Relaxed structures: NiTe

One point defect at a time was put into strained NiTe: Ni vacancy; Te-on-Ni antisite; B interstitial. The perfect cell has 32 atoms. Its lattice was held, and the atoms relaxed.

A neutral Ni vacancy in NiTe (P63/mmc), under +0.5% of biaxial strain in the (0001) plane, 32-atom cell, relaxed in PBEsol:
{"group": "P-3m1", "cell": {"a": 7.986, "c": 10.3}, "sites": [["Ni", "1b", 0, 0, 0.5], ["Ni", "2c", 0, 0, 0.2469], ["Ni", "3e", 0, 0.5, 0], ["Ni", "3f", 0, 0.5, 0.5], ["Ni", "6i", 0.0068, 0.5034, 0.7499], ["Te", "2d", "1/3", "2/3", 0.1236], ["Te", "2d", "1/3", "2/3", 0.6206], ["Te", "6i", 0.1663, 0.3326, 0.8731], ["Te", "6i", 0.1667, 0.3335, 0.3732]]}

A neutral Te-on-Ni antisite in NiTe (P63/mmc), under +0.5% of biaxial strain in the (0001) plane, 32-atom cell, relaxed in PBEsol:
{"group": "P-3m1", "cell": {"a": 7.986, "c": 10.3}, "sites": [["Ni", "1b", 0, 0, 0.5], ["Ni", "2c", 0, 0, 0.2562], ["Ni", "3e", 0, 0.5, 0], ["Ni", "3f", 0, 0.5, 0.5], ["Ni", "6i", 0.0038, 0.5019, 0.2553], ["Te", "1a", 0, 0, 0], ["Te", "2d", "1/3", "2/3", 0.1271], ["Te", "2d", "1/3", "2/3", 0.6123], ["Te", "6i", 0.1667, 0.3335, 0.3762], ["Te", "6i", 0.1819, 0.3638, 0.8612]]}

A neutral B interstitial in NiTe (P63/mmc), under +0.5% of biaxial strain in the (0001) plane, 32-atom cell, relaxed in PBEsol:
33
Lattice="7.9859 0 0 -3.9929 6.916 0 0 0 10.3003" pbc="T T T"
Ni 4.012 0.011 0.317
Te 6.145 1.242 1.003
Te 1.847 1.194 1.257
Te -0.039 4.461 1.257
Te 3.959 4.591 1.308
B -0.633 6.55 2.158
Ni 5.907 3.346 2.577
Ni 1.965 3.44 2.581
Ni 3.855 6.901 2.577
Ni 4.865 0.504 2.854
Te -2.009 5.756 3.834
Te -0.073 2.263 3.906
Te 3.932 2.427 3.977
Te 2.071 5.65 3.977
Ni 4.008 0.009 5.154
Ni 1.856 3.377 5.168
Ni -2.013 3.486 5.155
Ni -3.977 6.887 5.155
Te 2.019 1.127 6.437
Te -0.011 4.643 6.437
Te 5.999 1.158 6.463
Te 4.034 4.634 6.531
Ni -1.982 3.486 7.713
Ni 2.039 3.483 7.679
Ni -3.962 6.914 7.713
Ni 4.016 0.013 7.832
Te 0.054 2.336 8.846
Te 3.986 2.325 9.001
Te 2.01 5.747 9.001
Te -1.966 5.781 9.035
Ni -2.034 3.522 10.257
Ni 1.992 3.455 10.262
Ni -3.957 6.852 10.257
